Crystal record: PtAuPb2 (P-3m1)

PtAuPb2 was derived from PtAuBi2 (P-3m1) by replacing Bi by Pb.

Method
r2SCAN: meta-GGA DFT (VASP), gave the structure
HSE06: hybrid DFT (VASP), relaxed for itself
PBEsol: plane-wave DFT (VASP), relaxed for itself
RPA@r2SCAN: random-phase approximation (VASP), at the r2SCAN geometry

Computing times, on virtual CPUs of a shared Intel Xeon server
Method | k-points | One run
r2SCAN (VASP) | 10×10×7 | not given
r2SCAN (GPAW) | 10×10×7 | 2.1 min on 6 CPUs
PBEsol (VASP) | 10×10×7 | not given
rMS-RPBEl (VASP) | 10×10×7 | not given
MS2 (VASP) | 10×10×7 | not given
HSE06 (VASP) | 8×8×6 | not given
RPA@r2SCAN (VASP) | n/a | not given
One run is the wall time to compute the 4-atom cell from scratch, at fixed geometry with those k-points, plus any analysis of its bands, orbitals and charges, which differs between methods. HSE06 (VASP) takes its exact exchange from every second k-point along each axis. The RPA's time for a cell covers about twenty starts of its program, on the primitive cell and several k-meshes, which count as one run.

The RPA's numerical error is about 5 meV per atom in a crystal with a clear gap and 15 in one without, or at times three times that, so it doesn't resolve smaller differences. The Fermi velocity is from interpolated bands, which at times puts it 10 to 20% too low. HSE06 tends to make a metal's bands too wide and its moments too large, so a GGA is often nearer to measurement. The density of states is a broadened average over interpolated bands, and can be 20% or more from the value at the Fermi level itself.

Structure
The crystal is trigonal (P-3m1). Its primitive cell in fractional coordinates:
a, b, c = 4.493, 4.493, 5.505 Å; α, β, γ = 90°, 90°, 120°
Pt 0 0 0
Au 0 0 0.5
Pb 0.3333 0.6667 0.229
Pb 0.6667 0.3333 0.771

Stability
At 0 K, PBEsol finds no imaginary vibration at the zone centre, though the machine-learned potential PET-OMat-S finds almost no stiffness against one strain.

Properties
Property | r2SCAN | HSE06 | PBEsol | RPA@r2SCAN
Formation energy (eV/atom) | −0.203 | −0.205 | −0.136 | −0.144
Volume per atom (Å³) | 24.06 | 23.79 | 23.41 | n/a
Density of states at E_F (states/eV per atom) | 0.44 | 0.39 | 0.44 | n/a
Highest phonon at Γ (cm⁻¹) | n/a | n/a | 168 | n/a
Mean Fermi velocity (10⁵ m/s) | 8.7 | 9.8 | 8.6 | n/a

It has no band gap in r2SCAN. It has none in HSE06 either.